Relaxed structures: ZnIn2S4

In ZnIn2S4, one Zn atom in 4 was replaced by Li, Al or Ga. All runs used one cell of 28 atoms, in which the atoms and the lattice relaxed.

ZnIn2S4 (I41/amd), relaxed in PBEsol (VASP):
{"group": "I4_1/amd", "origin": 2, "cell": {"a": 7.488, "c": 10.573}, "sites": [["In", "8c", 0, 0, 0], ["S", "16h", 0, 0.0079, 0.7538], ["Zn", "4b", 0, 0.25, 0.375]]}

Li substituting for Zn in ZnIn2S4 (I41/amd), 1 in 4, spin-polarized, relaxed in PBEsol (VASP):
{"group": "P-4m2", "cell": {"a": 7.469, "c": 10.675}, "sites": [["In", "4j", 0, 0.2519, 0.1257], ["In", "4k", 0.2459, 0.5, 0.3728], ["Li", "1d", 0, 0, 0.5], ["S", "4j", 0, 0.2434, 0.8803], ["S", "4j", 0, 0.2602, 0.3657], ["S", "4k", 0.2456, 0.5, 0.1269], ["S", "4k", 0.2577, 0.5, 0.6203], ["Zn", "1b", 0.5, 0.5, 0], ["Zn", "2g", 0, 0.5, 0.7497]]}

Al substituting for Zn in ZnIn2S4 (I41/amd), 1 in 4, relaxed in PBEsol (VASP):
{"group": "P-4m2", "cell": {"a": 7.542, "c": 10.459}, "sites": [["Al", "1d", 0, 0, 0.5], ["In", "4j", 0, 0.2492, 0.1234], ["In", "4k", 0.2543, 0.5, 0.3755], ["S", "4j", 0, 0.2404, 0.8752], ["S", "4j", 0, 0.2538, 0.3777], ["S", "4k", 0.2391, 0.5, 0.1281], ["S", "4k", 0.2575, 0.5, 0.6235], ["Zn", "1b", 0.5, 0.5, 0], ["Zn", "2g", 0, 0.5, 0.7509]]}

Ga substituting for Zn in ZnIn2S4 (I41/amd), 1 in 4, relaxed in PBEsol (VASP):
{"group": "P-4m2", "cell": {"a": 7.528, "c": 10.557}, "sites": [["Ga", "1d", 0, 0, 0.5], ["In", "4j", 0, 0.2499, 0.1229], ["In", "4k", 0.2546, 0.5, 0.3744], ["S", "4j", 0, 0.241, 0.8767], ["S", "4j", 0, 0.2575, 0.374], ["S", "4k", 0.2406, 0.5, 0.1283], ["S", "4k", 0.2564, 0.5, 0.6214], ["Zn", "1b", 0.5, 0.5, 0], ["Zn", "2g", 0, 0.5, 0.7508]]}
